Relaxed structures: FePO4

In FePO4, every P atom was replaced by N, As or Sb. Each began in the structure of FePO4, and the atoms and the lattice relaxed within its symmetry.

FePO4 (C2), spin-polarized, relaxed in PBEsol (VASP):
{"group": "C2", "cell": {"a": 7.325, "b": 7.682, "c": 5.181, "beta": 134.88}, "sites": [["Fe", "2a", 0, 0.9999, 0], ["O", "4c", 0.1018, 0.1358, 0.3793], ["O", "4c", 0.2222, 0.3643, 0.8225], ["P", "2b", 0, 0.2499, 0.5]]}

FeAsO4 (C2), held on the lattice of FePO4, spin-polarized, relaxed in PBEsol (VASP):
{"group": "C2", "cell": {"a": 7.325, "b": 7.683, "c": 5.181, "beta": 134.88}, "sites": [["As", "2b", 0, 0.2499, 0.5], ["Fe", "2a", 0, 0.0001, 0], ["O", "4c", 0.1463, 0.127, 0.4135], ["O", "4c", 0.2325, 0.3731, 0.8776]]}
